Relaxed structures: InAlAs2

In InAlAs2, one As atom in 18 (next to 1 As) was replaced by Si, S or Sb. All runs used one cell of 36 atoms, in which the atoms and the lattice relaxed.

InAlAs2 (Amm2), relaxed in PBEsol:
{"group": "Amm2", "cell": {"a": 15.601, "b": 5.331, "c": 5.915}, "sites": [["Al", "2a", 0, 0, 0.9442], ["Al", "4c", 0.3335, 0, 0.4261], ["As", "2a", 0, 0, 0.3641], ["As", "2b", 0.5, 0, 0.5054], ["As", "4c", 0.199, 0, 0.1293], ["As", "4c", 0.3293, 0, 0.8722], ["In", "2b", 0.5, 0, 0.0407], ["In", "4c", 0.1457, 0, 0.6453]]}

InAlAs2 (Amm2), relaxed in HSEsol:
{"group": "Amm2", "cell": {"a": 15.603, "b": 5.274, "c": 5.929}, "sites": [["Al", "2a", 0, 0, 0.9481], ["Al", "4c", 0.3331, 0, 0.4318], ["As", "2a", 0, 0, 0.3638], ["As", "2b", 0.5, 0, 0.4866], ["As", "4c", 0.2025, 0, 0.1298], ["As", "4c", 0.3291, 0, 0.8724], ["In", "2b", 0.5, 0, 0.0324], ["In", "4c", 0.1433, 0, 0.6505]]}

InAlAs2 (Amm2), relaxed in HSE06:
{"group": "Amm2", "cell": {"a": 15.915, "b": 5.299, "c": 5.969}, "sites": [["Al", "2a", 0, 0, 0.9448], ["Al", "4c", 0.3339, 0, 0.4351], ["As", "2a", 0, 0, 0.3597], ["As", "2b", 0.5, 0, 0.477], ["As", "4c", 0.2067, 0, 0.1343], ["As", "4c", 0.33, 0, 0.8732], ["In", "2b", 0.5, 0, 0.0246], ["In", "4c", 0.1424, 0, 0.6544]]}

Si substituting for As (next to 1 As) in InAlAs2 (Amm2), 1 in 18, relaxed in PBEsol:
36
Lattice="-0.0727 0 5.833 0.0364 -8.0032 -2.9165 15.696 0 -0.1872" pbc="T T T"
In 13.437 -5.338 -2.077
As 15.621 -2.666 -0.919
As 5.109 -5.325 -0.787
As 10.515 -5.335 -0.816
Al 5.256 -2.661 -0.548
Al 10.444 -2.665 -0.528
Al 0.219 -5.324 -0.298
As 7.816 -2.667 -0.054
In 7.832 -5.338 0.105
In 7.816 0 0.058
As 2.971 -5.285 0.614
In 2.358 -2.592 0.614
Si 3.025 0 0.587
As 12.543 -5.345 0.695
As 12.527 0 0.705
In 13.4 -2.665 0.84
As 15.584 -5.337 1.998
As 15.609 0 1.985
As 5.072 -2.678 2.129
As 10.479 -2.669 2.1
Al 5.219 -5.342 2.369
Al 10.407 -5.338 2.388
Al 5.205 0 2.368
Al 10.413 0 2.397
Al 0.182 -2.679 2.619
As 7.782 0 2.822
As 7.78 -5.336 2.862
In 7.796 -2.665 3.022
In 2.322 -5.411 3.531
As 2.935 -2.718 3.531
In 2.375 0 3.463
As 12.507 -2.658 3.612
In 13.429 0 3.808
As 4.989 0 5.05
As 10.441 0 5.013
Al 0.312 0 5.536

Si substituting for As (next to 1 As) in InAlAs2 (Amm2), 1 in 18, relaxed in HSE06:
36
Lattice="-0.0469 0 6.0029 0.0235 -7.9475 -3.0014 15.7077 0 -0.1231" pbc="T T T"
In 13.509 -5.305 -2.065
As 15.651 -2.631 -0.901
As 5.122 -5.29 -0.82
As 10.52 -5.299 -0.837
Al 5.2 -2.638 -0.457
Al 10.468 -2.646 -0.463
Al 0.172 -5.278 -0.242
As 7.815 -2.646 -0.214
In 7.824 -5.299 0.095
In 7.811 0 0.076
Si 3.106 0 0.643
As 12.484 -5.305 0.711
As 3.113 -5.246 0.685
As 12.465 0 0.705
In 2.267 -2.581 0.789
In 13.486 -2.643 0.937
As 15.628 -5.317 2.1
As 15.681 0 2.113
As 5.099 -2.658 2.182
As 10.496 -2.648 2.165
Al 5.177 -5.309 2.544
Al 10.445 -5.301 2.539
Al 5.189 0 2.545
Al 10.452 0 2.544
As 7.792 -5.301 2.787
Al 0.148 -2.67 2.76
As 7.806 0 2.773
In 7.8 -2.648 3.097
As 3.09 -2.701 3.686
As 12.461 -2.643 3.712
In 2.337 0 3.693
In 2.244 -5.366 3.791
In 13.534 0 4.003
As 5.023 0 5.194
As 10.464 0 5.161
Al 0.345 0 5.784

S substituting for As (next to 1 As) in InAlAs2 (Amm2), 1 in 18, relaxed in PBEsol:
36
Lattice="0.0681 0 5.8235 -0.034 -8.0003 -2.9117 15.7845 0 0.1786" pbc="T T T"
As 0.008 -2.685 -0.815
As 5.217 -5.331 -0.67
As 10.576 -5.343 -0.605
Al 5.311 -2.669 -0.393
Al 10.48 -2.667 -0.33
Al 15.704 -5.34 -0.219
As 7.91 -2.667 0.194
In 7.888 -5.332 0.326
In 7.904 0 0.402
As 3.181 -5.393 0.865
As 12.653 -5.336 0.877
In 2.358 -2.658 0.922
In 13.451 -2.676 0.908
S 3.388 0 0.904
As 12.674 0 0.87
As 0.042 -5.316 2.097
As 5.251 -2.669 2.242
As 10.61 -2.658 2.307
As 15.798 0 2.252
Al 5.285 0 2.435
Al 5.345 -5.331 2.519
Al 10.514 -5.333 2.582
Al 10.49 0 2.599
Al 15.738 -2.66 2.692
As 7.944 -5.333 3.106
In 7.922 -2.669 3.238
As 7.87 0 3.178
In 2.392 -5.343 3.834
In 13.485 -5.324 3.819
As 12.687 -2.664 3.789
As 3.216 -2.608 3.776
In 13.47 0 3.796
In 2.247 0 3.861
As 5.343 0 5.084
As 10.657 0 5.234
Al 15.711 0 5.597

Sb substituting for As (next to 1 As) in InAlAs2 (Amm2), 1 in 18, relaxed in PBEsol:
36
Lattice="0.0188 0 5.968 -0.0094 -7.9979 -2.984 15.6918 0 0.0495" pbc="T T T"
As 10.55 -5.327 -0.758
As -0.001 -2.669 -0.811
As 5.207 -5.343 -0.731
Al 5.233 -2.655 -0.363
Al 10.454 -2.675 -0.437
Al 15.449 -5.343 -0.255
As 7.863 -2.667 0.011
In 7.907 0 0.242
In 7.866 -5.332 0.256
As 12.618 -5.334 0.734
In 13.356 -2.648 0.769
Sb 3.041 0 0.817
As 12.543 0 0.795
As 3.244 -5.356 0.851
In 2.151 -2.822 1.046
As 0.009 -5.329 2.173
As 10.56 -2.671 2.226
As 15.681 0 2.22
As 5.217 -2.655 2.253
Al 10.464 -5.323 2.547
Al 5.242 -5.343 2.621
Al 10.529 0 2.558
Al 15.458 -2.655 2.729
Al 5.374 0 2.659
As 7.872 -5.331 2.995
As 7.967 0 2.976
In 7.875 -2.666 3.24
As 12.627 -2.664 3.718
In 13.365 -5.35 3.753
As 3.254 -2.642 3.835
In 2.261 0 3.843
In 13.428 0 3.906
In 2.161 -5.176 4.03
As 5.296 0 5.229
As 10.567 0 5.191
Al 15.683 0 5.689

Sb substituting for As (next to 1 As) in InAlAs2 (Amm2), 1 in 18, relaxed in HSEsol:
36
Lattice="0.0083 0 5.9594 -0.0042 -7.9216 -2.9797 15.7175 0 0.0219" pbc="T T T"
As 10.57 -5.272 -0.752
As 15.691 -2.633 -0.793
As 5.202 -5.301 -0.744
Al 5.241 -2.63 -0.356
Al 10.477 -2.65 -0.402
Al 15.527 -5.292 -0.28
As 7.871 -2.642 -0.109
In 7.872 -5.281 0.185
In 7.916 0 0.173
As 12.579 -5.289 0.743
As 3.285 -5.297 0.838
In 13.409 -2.622 0.815
Sb 3.052 0 0.784
As 12.5 0 0.799
In 2.13 -2.805 1.024
As 15.695 -5.289 2.187
As 5.206 -2.621 2.235
As 10.575 -2.65 2.227
As 15.692 0 2.192
Al 5.245 -5.291 2.624
Al 10.481 -5.272 2.577
Al 10.544 0 2.583
Al 15.532 -2.629 2.7
Al 5.385 0 2.676
As 7.875 -5.279 2.871
As 7.972 0 2.856
In 7.876 -2.641 3.165
As 12.583 -2.633 3.723
In 13.414 -5.299 3.795
As 3.289 -2.625 3.818
In 2.259 0 3.802
In 13.488 0 3.936
In 2.134 -5.117 4.004
As 5.279 0 5.225
As 10.576 0 5.182
Al 0.029 0 5.648

Sb substituting for As (next to 1 As) in InAlAs2 (Amm2), 1 in 18, relaxed in HSE06:
36
Lattice="0.002 0 6.0061 -0.001 -7.9591 -3.0031 16.0113 0 0.0048" pbc="T T T"
As 5.303 -5.334 -0.758
As 10.742 -5.297 -0.769
As 15.954 -2.622 -0.839
Al 10.666 -2.662 -0.396
Al 5.358 -2.639 -0.355
Al 15.898 -5.317 -0.318
As 8.014 -2.654 -0.181
In 8.013 -5.304 0.128
In 8.055 0 0.129
As 12.714 -5.31 0.784
Sb 3.137 0 0.784
As 12.676 0 0.804
As 3.401 -5.322 0.861
In 13.689 -2.644 0.896
In 2.164 -2.83 1
As 15.955 -5.337 2.164
As 10.743 -2.662 2.235
As 5.304 -2.625 2.245
As 15.975 0 2.186
Al 5.359 -5.32 2.648
Al 10.667 -5.297 2.607
Al 10.718 0 2.614
Al 15.899 -2.642 2.685
Al 5.506 0 2.708
As 8.016 -5.305 2.822
As 8.114 0 2.82
In 8.014 -2.655 3.131
As 12.715 -2.649 3.787
In 2.3 0 3.813
In 13.69 -5.316 3.899
As 3.402 -2.637 3.864
In 2.165 -5.13 4.003
In 13.741 0 3.983
As 10.745 0 5.223
As 5.373 0 5.268
Al 0.066 0 5.694
